Crystal record: AuSeCl (P-1)

This crystal was derived from AuSCl (P-1) by replacing S by Se.

Structure relaxed by r2SCAN+D3(BJ) in our DFT code. Relaxed separately: the hybrid HSE06+D3(BJ) (our DFT code), rVV10 (our DFT code) and the machine-learned potential PET-OMat-S+D3(BJ).

Computing times, on virtual CPUs of a shared AMD EPYC server
Method | k-points | One run
r2SCAN+D3(BJ) (our DFT code) | 5×5×5 | 76 s on 1 CPU
r2SCAN+D3(BJ) (VASP) | 5×5×5 | not given
rVV10 (our DFT code) | 5×5×5 | 44 s on 1 CPU
r2SCAN+rVV10 (VASP) | 5×5×5 | not given
DD-RSH-CAM (VASP) | 3×3×3 | not given
HSE06+D3(BJ) (our DFT code) | 3×3×3 | 68 s on 1 CPU
PET-OMat-S+D3(BJ) | n/a | under 1 s on 1 CPU
One run is the wall time to compute the 6-atom cell from scratch, at fixed geometry with those k-points, plus any analysis of its bands, orbitals and charges, which differs between methods. One run of DD-RSH-CAM (VASP) leaves out the run for its permittivity. Semilocal runs correct the energies, forces and stresses of HSE06+D3(BJ) (our DFT code) for a coarse k-mesh, and a single run's time leaves them out.

HSE06+D3(BJ) (our DFT code): In tests on layered crystals, this functional made a layer's own lattice about 1% too small, and put the layers about 3% too close. The HSE06+D3(BJ) k-mesh is coarse, which can put its gap about 0.05 eV off.

Property | r2SCAN+D3(BJ) | HSE06+D3(BJ) | rVV10 | PET-OMat-S+D3(BJ)
Band gap (eV) | 0.65 | 1.17 | 0.41 | n/a
Formation energy (eV/atom) | −0.272 | −0.170 | −0.250 | −0.269
Volume per atom (Å³) | 26.33 | 25.54 | 27.16 | 26.24
Bulk modulus (GPa) | n/a | n/a | 23 | 21
Harmonic-mean electron mass (m_e) | 0.298 | 0.318 | 0.254 | n/a
Shear modulus (GPa) | n/a | n/a | 8 | 9
Highest TO phonon at Γ (cm⁻¹) | 346 | n/a | 318 | 337

In r2SCAN+D3(BJ) the gap is indirect; the valence edge is mainly Au s, Au d and Cl p; the conduction edge is mainly Cl p, Au d and Se p. Local-orbital LDA in the program SIESTA disagrees on the band gap, giving 0.04 eV.

At 0 K, r2SCAN+D3(BJ) finds no imaginary vibration at the zone centre.

{"space_group": "P-1 (No. 2)", "abc_angstrom": [5.484, 5.658, 5.898], "angles": [103.25, 116.38, 91.19], "sites": [["Se", "2i", 0.3094, 0.1069, 0.4837], ["Cl", "2i", 0.7629, 0.2967, 0.1159], ["Au", "1a", 0, 0, 0], ["Au", "1h", 0.5, 0.5, 0.5]]}